Tetragonal ZrCr2Al4 from first principles

The starting structure is a calculated one from the Alexandria database (agm002196166).

We optimised the atoms and lattice with plane-wave r2SCAN in our DFT code, keeping the symmetry. We then ran the hybrid HSE06 (our DFT code) on the result. For comparison we relaxed it with PBEsol (our DFT code) and the machine-learned potential SevenNet-l3i5.

Computing times, on virtual CPUs of a shared AMD EPYC server
Method | k-points | One run
r2SCAN (our DFT code) | 9×9×9 | 38 s on 1 CPU
r2SCAN (VASP) | 9×9×9 | not given
PBEsol (our DFT code) | 9×9×9 | 24 s on 1 CPU
r2SCAN (our DFT code, second run) | 9×9×9 | 70 s on 1 CPU
r2SCAN-L (VASP) | 9×9×9 | not given
HSE06 (our DFT code) | 9×9×9 | 1.7 min on 8 CPUs
SevenNet-l3i5 | n/a | under 1 s on 1 CPU
PBEsol+DMFT (w2dynamics) | 8×8×8 | not given
One run is the wall time to compute the 7-atom cell from scratch, at fixed geometry with those k-points, plus any analysis of its bands, orbitals and charges, which differs between methods. DMFT's k-points and times are for primitive cells, which can have fewer atoms, and one run covers its bands and all the iterations of its loop.

The properties listed below are for a state with no moment on Cr. HSE06 tends to make a metal's bands too wide and its moments too large, so a GGA is often nearer to measurement. The density of states is a broadened average over interpolated bands, and can be 20% or more from the value at the Fermi level itself.

The crystal is tetragonal (I4/mmm). Its primitive cell in JSON:
{"lattice_angstrom": [[-3.2283, 3.2283, 2.4981], [3.2283, -3.2283, 2.4981], [3.2283, 3.2283, -2.4981]], "species": ["Al", "Al", "Al", "Al", "Cr", "Cr", "Zr"], "fractional": [[0.3031, 0.3031, 0.6062], [0.6969, 0.6969, 0.3938], [0.3031, 0.6969, 0.0], [0.6969, 0.3031, 0.0], [0.75, 0.25, 0.5], [0.25, 0.75, 0.5], [0.0, 0.0, 0.0]]}

Property | r2SCAN | HSE06 | PBEsol | SevenNet-l3i5
Formation energy (eV/atom) | −0.222 | n/a | −0.250 | −0.304
Volume per atom (Å³) | 14.88 | n/a | 14.72 | 15.06
Bulk modulus (GPa) | n/a | n/a | 147 | 130
Density of states at E_F (states/eV per atom) | 0.67 | 0.36 | 0.79 | n/a
Shear modulus (GPa) | n/a | n/a | 88 | 57
Debye temperature from elasticity (K) | n/a | n/a | 572 | 467

It has no band gap in r2SCAN, and the states at the Fermi level are mainly Cr d. It has none in HSE06 either. Dynamical mean-field theory (PBEsol+DMFT in w2dynamics; U = 4.5 eV and J = 0.7 eV on Cr d) describes the paramagnet at 600 K. Such results depend on U and J. The paramagnet is a Fermi liquid. It has a mass enhancement of 1.6 and no large unscreened d moment.

At 0 K, PBEsol finds no imaginary vibration at the zone centre.